Relaxed structures: MgZnSe2

In MgZnSe2, a fraction x of the Se atoms was replaced by S. Every composition used one cell of 8 atoms with 4 of these sites, and the atoms and the lattice relaxed.

MgZnSe2 (I-42d), relaxed in BEEF-vdW (VASP):
{"group": "I-42d", "cell": {"a": 5.904, "c": 11.759}, "sites": [["Mg", "4a", 0, 0, 0], ["Se", "8d", 0.2378, 0.75, 0.625], ["Zn", "4b", 0, 0, 0.5]]}

MgZnSe2 (I-42d), relaxed in PBEsol+D3 (SIESTA):
{"group": "I-42d", "cell": {"a": 5.744, "c": 11.479}, "sites": [["Mg", "4a", 0, 0, 0], ["Se", "8d", 0.2327, 0.75, 0.625], ["Zn", "4b", 0, 0, 0.5]]}

Mg2Zn2Se3S (C2), relaxed in r2SCAN (our DFT code):
{"group": "C2", "cell": {"a": 12.755, "b": 5.746, "c": 5.755, "beta": 116.5}, "sites": [["Mg", "4c", 0.1215, 0.1342, 0.3632], ["S", "2a", 0, 0.3906, 0], ["Se", "2b", 0, 0.8585, 0.5], ["Se", "4c", 0.2499, 0.8738, 0.235], ["Zn", "4c", 0.122, 0.6175, 0.8798]]}

Mg2Zn2Se3S (C2), relaxed in PBEsol (our DFT code):
{"group": "C2", "cell": {"a": 12.686, "b": 5.729, "c": 5.739, "beta": 116.52}, "sites": [["Mg", "4c", 0.1214, 0.1346, 0.3629], ["S", "2a", 0, 0.3929, 0], ["Se", "2b", 0, 0.8563, 0.5], ["Se", "4c", 0.2499, 0.8735, 0.2329], ["Zn", "4c", 0.1218, 0.6173, 0.8798]]}

MgZnSeS (Cc), relaxed in r2SCAN (our DFT code):
{"group": "Cc", "cell": {"a": 8.033, "b": 8.032, "c": 6.895, "beta": 125.18}, "sites": [["Mg", "4a", 0.3659, 0.3666, 0.5], ["S", "4a", 0.493, 0.1168, 0.7499], ["Se", "4a", 0.0086, 0.1322, 0.7501], ["Zn", "4a", 0.3825, 0.1173, 0]]}

MgZnSeS (Cc), relaxed in PBEsol (our DFT code):
{"group": "Cc", "cell": {"a": 8.008, "b": 8.008, "c": 6.857, "beta": 125.2}, "sites": [["Mg", "4a", 0.3655, 0.3663, 0.5], ["S", "4a", 0.4921, 0.1156, 0.7498], ["Se", "4a", 0.0098, 0.1331, 0.7502], ["Zn", "4a", 0.3826, 0.1171, 0]]}

MgZnSeS (Cc), relaxed in BEEF-vdW (VASP):
{"group": "Cc", "cell": {"a": 8.13, "b": 8.129, "c": 6.995, "beta": 125.16}, "sites": [["Mg", "4a", 0.3656, 0.366, 0.5], ["S", "4a", 0.4948, 0.1187, 0.7499], ["Se", "4a", 0.0069, 0.1306, 0.7501], ["Zn", "4a", 0.3828, 0.117, 0]]}

MgZnSeS (Cc), relaxed in PBEsol+D3 (SIESTA):
{"group": "Cc", "cell": {"a": 7.949, "b": 7.949, "c": 6.799, "beta": 124.98}, "sites": [["Mg", "4a", 0.3653, 0.3677, 0.5004], ["S", "4a", 0.4922, 0.1164, 0.7497], ["Se", "4a", 0.01, 0.1342, 0.7502], ["Zn", "4a", 0.3824, 0.1149, 0.9996]]}

Mg2Zn2SeS3 (C2), relaxed in r2SCAN (our DFT code):
{"group": "C2", "cell": {"a": 12.44, "b": 5.613, "c": 5.605, "beta": 116.46}, "sites": [["Mg", "4c", 0.1286, 0.866, 0.8701], ["S", "2b", 0, 0.6105, 0.5], ["S", "4c", 0.25, 0.1264, 0.734], ["Se", "2a", 0, 0.14, 0], ["Zn", "4c", 0.128, 0.3823, 0.3856]]}

Mg2Zn2SeS3 (C2), relaxed in PBEsol (our DFT code):
{"group": "C2", "cell": {"a": 12.369, "b": 5.596, "c": 5.587, "beta": 116.47}, "sites": [["Mg", "4c", 0.1287, 0.8656, 0.8699], ["S", "2b", 0, 0.6084, 0.5], ["S", "4c", 0.2499, 0.1267, 0.7317], ["Se", "2a", 0, 0.142, 0], ["Zn", "4c", 0.1281, 0.3825, 0.3858]]}

MgZnS2 (I-42d), relaxed in BEEF-vdW (VASP):
{"group": "I-42d", "cell": {"a": 5.592, "c": 11.149}, "sites": [["Mg", "4a", 0, 0, 0], ["S", "8d", 0.2382, 0.75, 0.625], ["Zn", "4b", 0, 0, 0.5]]}

MgZnS2 (I-42d), relaxed in PBEsol+D3 (SIESTA):
{"group": "I-42d", "cell": {"a": 5.491, "c": 10.87}, "sites": [["Mg", "4a", 0, 0, 0], ["S", "8d", 0.2322, 0.75, 0.625], ["Zn", "4b", 0, 0, 0.5]]}
